BaSrCa2Bi2O (I4mm)

This crystal was derived from BaSrCa2Sb2O (I4mm) by replacing Sb by Bi.

Method
Structure relaxed by HSE06 in the program VASP. Relaxed separately: r2SCAN (VASP) and the machine-learned potential SevenNet-l3i5.

Computing times, on virtual CPUs of a shared Intel Xeon server
Method | k-points | One run
HSE06 (VASP) | 3×3×3 | 5.6 min on 6 CPUs
r2SCAN (VASP) | 6×6×6 | 4.1 min on 2 CPUs
SCAN (VASP) | 6×6×6 | 9.7 min on 1 CPU
DSH (VASP) | 3×3×3 | 3.8 min on 6 CPUs
SevenNet-l3i5 | n/a | under 1 s on 1 CPU
One run is the wall time to compute the 7-atom cell from scratch, at fixed geometry with those k-points, plus any analysis of its bands, orbitals and charges, which differs between methods. One run of DSH (VASP) leaves out the run for its permittivity. Semilocal runs correct the energies, forces and stresses of HSE06 (VASP) for a coarse k-mesh, and a single run's time leaves them out.

Spin-orbit coupling is left out of the properties listed below, though the crystal holds Bi. The HSE06 k-mesh is coarse, which can put its gap about 0.05 eV off.

Structure
{"space_group": "I4mm (No. 107)", "abc_angstrom": [4.894, 4.894, 17.718], "angles": [90, 90, 90], "sites": [["O", "2a", 0, 0, 0.8184], ["Ca", "4b", 0, 0.5, 0.327], ["Sr", "2a", 0, 0, 0.6715], ["Bi", "2a", 0, 0, 0.4583], ["Bi", "2a", 0, 0, 0.1972], ["Ba", "2a", 0, 0, 0.9988]]}

Properties
Band gap (eV): HSE06 gives 1.21, r2SCAN gives 0.96
Formation energy (eV/atom): HSE06 gives −1.677, r2SCAN gives −1.788, SevenNet-l3i5 gives −1.548
Volume per atom (Å³): HSE06 gives 30.31, r2SCAN gives 30.34, SevenNet-l3i5 gives 30.82
Bulk modulus (GPa): SevenNet-l3i5 gives 37
Harmonic-mean electron mass (m_e): HSE06 gives 0.199, r2SCAN gives 0.195
Harmonic-mean hole mass (m_e): HSE06 gives 0.23, r2SCAN gives 0.23

In HSE06 the gap is direct. PBEsol in the program VASP disagrees on the band gap, giving 0.50 eV. PBEsol+D3(BJ) in the program GPAW disagrees on the band gap, giving 0.57 eV.

Stability
At 0 K, SevenNet-l3i5 finds no imaginary vibration in a supercell of 28 atoms.